Relaxed structures: InAl3P2As2

In strained InAl3P2As2, one P atom in 8 (next to 3 Al and 1 In) was replaced by Si, S or Sn. All runs used one cell of 32 atoms, in which the atoms and the lattice normal to the strained plane relaxed.

InAl3P2As2 (Pm), under +2.4% of biaxial strain in the (001) plane ({0001} on the underlying hexagonal axes), relaxed in PBE (VASP):
{"group": "Pm", "cell": {"a": 6.968, "b": 4.143, "c": 7.171, "beta": 110.02}, "sites": [["Al", "1a", 0.5081, 0, 0.5035], ["Al", "1a", 0.9899, 0, 0.998], ["Al", "1b", 0.9908, 0.5, 0.4956], ["As", "1a", 0.3652, 0, 0.1376], ["As", "1b", 0.3717, 0.5, 0.6086], ["In", "1b", 0.5028, 0.5, 0.9998], ["P", "1a", 0.8784, 0, 0.6263], ["P", "1b", 0.893, 0.5, 0.1307]]}

Si substituting for P (next to 3 Al and 1 In) in InAl3P2As2 (Pm), under +2.4% of biaxial strain in the (001) plane ({0001} on the underlying hexagonal axes), 1 in 8, spin-polarized, relaxed in PBE (VASP):
32
Lattice="8.2852 0 0 4.1426 -4.7911 6.5566 0 -9.5516 -6.5503" pbc="T T T"
As 4.142 -9.682 -4.153
As 8.286 -9.682 -4.153
Al 4.142 -11.963 -3.208
Al 8.286 -11.963 -3.208
In 2.071 -8.357 -3.227
In 6.214 -8.345 -3.23
Al 4.136 -4.777 -3.229
Al 8.291 -4.777 -3.229
P 4.127 -11.988 -0.787
P 8.301 -11.988 -0.787
P 4.123 -4.742 -0.804
P 8.305 -4.742 -0.804
P 10.356 -8.362 -0.678
P 2.071 -1.176 -0.703
P 6.214 -1.207 -0.681
Si 6.214 -8.371 -0.637
Al 6.214 -10.798 -0.08
Al 10.356 -10.757 -0.055
Al 4.118 -7.139 -0.1
Al 8.31 -7.139 -0.1
Al 6.214 -3.583 -0.065
Al 2.071 -3.544 -0.073
As 6.214 -10.671 2.439
As 10.356 -10.647 2.441
As 4.131 -7.284 2.38
As 8.297 -7.284 2.38
As 2.071 -3.482 2.428
As 6.214 -3.487 2.435
In 6.214 -5.975 3.295
In 10.356 -5.956 3.322
Al 4.133 -4.806 6.487
Al 8.294 -4.806 6.487

S substituting for P (next to 3 Al and 1 In) in InAl3P2As2 (Pm), under +2.4% of biaxial strain in the (001) plane ({0001} on the underlying hexagonal axes), 1 in 8, relaxed in PBE (VASP):
32
Lattice="8.2852 0 0 4.1426 -4.7848 6.5154 0 -9.5579 -6.5229" pbc="T T T"
As 4.125 -9.687 -4.125
As 8.302 -9.687 -4.125
In 6.214 -8.353 -3.341
In 2.071 -8.333 -3.253
Al 4.14 -11.975 -3.201
Al 8.288 -11.975 -3.201
Al 4.137 -4.777 -3.204
Al 8.291 -4.777 -3.204
P 4.136 -11.954 -0.783
P 8.292 -11.954 -0.783
P 4.136 -4.775 -0.788
P 8.292 -4.775 -0.788
S 6.214 -8.383 -0.699
P 10.356 -8.374 -0.703
P 2.071 -1.185 -0.677
P 6.214 -1.2 -0.693
Al 6.214 -10.815 -0.065
Al 10.356 -10.749 -0.065
Al 4.077 -7.155 -0.08
Al 8.35 -7.155 -0.08
Al 2.071 -3.565 -0.061
Al 6.214 -3.571 -0.066
As 6.214 -10.627 2.406
As 10.356 -10.626 2.433
As 4.157 -7.287 2.365
As 8.271 -7.287 2.365
As 2.071 -3.481 2.426
As 6.214 -3.469 2.423
In 6.214 -5.952 3.287
In 10.356 -5.977 3.263
Al 4.137 -4.803 6.446
Al 8.291 -4.803 6.446

Sn substituting for P (next to 3 Al and 1 In) in InAl3P2As2 (Pm), under +2.4% of biaxial strain in the (001) plane ({0001} on the underlying hexagonal axes), 1 in 8, spin-polarized, relaxed in PBE (VASP):
32
Lattice="8.2852 0 0 4.1426 -4.7918 6.6013 0 -9.551 -6.5938" pbc="T T T"
As 4.107 -9.703 -4.194
As 8.321 -9.703 -4.194
In 6.214 -8.362 -3.421
Al 4.131 -4.769 -3.26
Al 8.297 -4.769 -3.26
Al 4.141 -11.977 -3.225
Al 8.286 -11.977 -3.225
In 2.071 -8.358 -3.227
P 4.103 -12.035 -0.793
P 8.324 -12.035 -0.793
P 4.1 -4.689 -0.823
P 8.327 -4.689 -0.823
P 10.356 -8.362 -0.685
P 2.071 -1.157 -0.734
P 6.214 -1.219 -0.66
Sn 6.214 -8.385 -0.634
Al 3.999 -7.035 -0.06
Al 8.428 -7.035 -0.06
Al 6.214 -3.58 -0.051
Al 2.071 -3.492 -0.069
Al 6.214 -10.97 -0.044
Al 10.356 -10.759 -0.041
As 10.356 -10.626 2.444
As 4.111 -7.266 2.406
As 8.316 -7.266 2.406
As 2.071 -3.485 2.445
As 6.214 -10.688 2.465
As 6.214 -3.492 2.453
In 6.214 -5.983 3.309
In 10.356 -5.946 3.394
Al 4.132 -4.835 6.537
Al 8.296 -4.835 6.537
